Relaxed structures: MgAu5Ag2

One point defect at a time was put into MgAu5Ag2: Mg vacancy; Ag-on-Mg antisite. The perfect cell has 32 atoms. Its lattice was held, and the atoms relaxed.

MgAu5Ag2 (C2/m), relaxed in r2SCAN:
{"group": "C2/m", "cell": {"a": 5.79, "b": 5.794, "c": 8.744, "beta": 109.31}, "sites": [["Ag", "4i", 0.2479, 0.5, 0.4962], ["Au", "2b", 0, 0.5, 0], ["Au", "8j", 0.1266, 0.25, 0.753], ["Mg", "2a", 0, 0, 0]]}

MgAu5Ag2 (C2/m), relaxed in PBEsol:
{"group": "C2/m", "cell": {"a": 5.729, "b": 5.729, "c": 8.685, "beta": 109.22}, "sites": [["Ag", "4i", 0.2479, 0.5, 0.496], ["Au", "2b", 0, 0.5, 0], ["Au", "8j", 0.1259, 0.25, 0.7518], ["Mg", "2a", 0, 0, 0]]}

A neutral Mg vacancy in MgAu5Ag2 (C2/m), 32-atom cell, relaxed in r2SCAN:
{"group": "C2/m", "cell": {"a": 11.58, "b": 11.588, "c": 8.744, "beta": 109.31}, "sites": [["Ag", "4i", 0.1253, 0, 0.5032], ["Ag", "4i", 0.1264, 0.5, 0.5031], ["Ag", "8j", 0.124, 0.2495, 0.4965], ["Au", "4g", 0, 0.2473, 0], ["Au", "4i", 0.2474, 0, 0.0009], ["Au", "8j", 0.0626, 0.1236, 0.7557], ["Au", "8j", 0.0637, 0.3744, 0.7532], ["Au", "8j", 0.1848, 0.1236, 0.245], ["Au", "8j", 0.187, 0.3748, 0.2459], ["Mg", "2b", 0, 0.5, 0], ["Mg", "4e", 0.25, 0.25, 0]]}

A neutral Mg vacancy in MgAu5Ag2 (C2/m), 32-atom cell, relaxed in PBEsol:
{"group": "C2/m", "cell": {"a": 11.457, "b": 11.458, "c": 8.685, "beta": 109.22}, "sites": [["Ag", "4i", 0.1254, 0, 0.5036], ["Ag", "4i", 0.1264, 0.5, 0.5032], ["Ag", "8j", 0.124, 0.2495, 0.4965], ["Au", "4g", 0, 0.2464, 0], ["Au", "4i", 0.2464, 0, 0.0006], ["Au", "8j", 0.0622, 0.1236, 0.7543], ["Au", "8j", 0.0635, 0.3745, 0.7523], ["Au", "8j", 0.1852, 0.1236, 0.2464], ["Au", "8j", 0.1872, 0.3748, 0.2471], ["Mg", "2b", 0, 0.5, 0], ["Mg", "4e", 0.25, 0.25, 0]]}

A neutral Ag-on-Mg antisite in MgAu5Ag2 (C2/m), 32-atom cell, relaxed in r2SCAN:
{"group": "C2/m", "cell": {"a": 11.58, "b": 11.588, "c": 8.744, "beta": 109.31}, "sites": [["Ag", "2a", 0, 0, 0], ["Ag", "4i", 0.1256, 0, 0.5021], ["Ag", "4i", 0.1258, 0.5, 0.5026], ["Ag", "8j", 0.124, 0.2501, 0.4969], ["Au", "4g", 0, 0.2515, 0], ["Au", "4i", 0.2484, 0.5, 0.0004], ["Au", "8j", 0.0634, 0.3751, 0.753], ["Au", "8j", 0.0637, 0.1259, 0.751], ["Au", "8j", 0.1869, 0.375, 0.2476], ["Au", "8j", 0.1881, 0.1257, 0.2489], ["Mg", "2b", 0, 0.5, 0], ["Mg", "4e", 0.25, 0.25, 0]]}

A neutral Ag-on-Mg antisite in MgAu5Ag2 (C2/m), 32-atom cell, relaxed in PBEsol:
{"group": "C2/m", "cell": {"a": 11.457, "b": 11.458, "c": 8.685, "beta": 109.22}, "sites": [["Ag", "2a", 0, 0, 0], ["Ag", "4i", 0.1258, 0, 0.5028], ["Ag", "4i", 0.1259, 0.5, 0.503], ["Ag", "8j", 0.1241, 0.25, 0.4972], ["Au", "4g", 0, 0.251, 0], ["Au", "4i", 0.249, 0.5, 0.0005], ["Au", "8j", 0.063, 0.375, 0.7518], ["Au", "8j", 0.063, 0.1256, 0.7502], ["Au", "8j", 0.1872, 0.3749, 0.2487], ["Au", "8j", 0.1879, 0.1253, 0.2494], ["Mg", "2b", 0, 0.5, 0], ["Mg", "4e", 0.25, 0.25, 0]]}
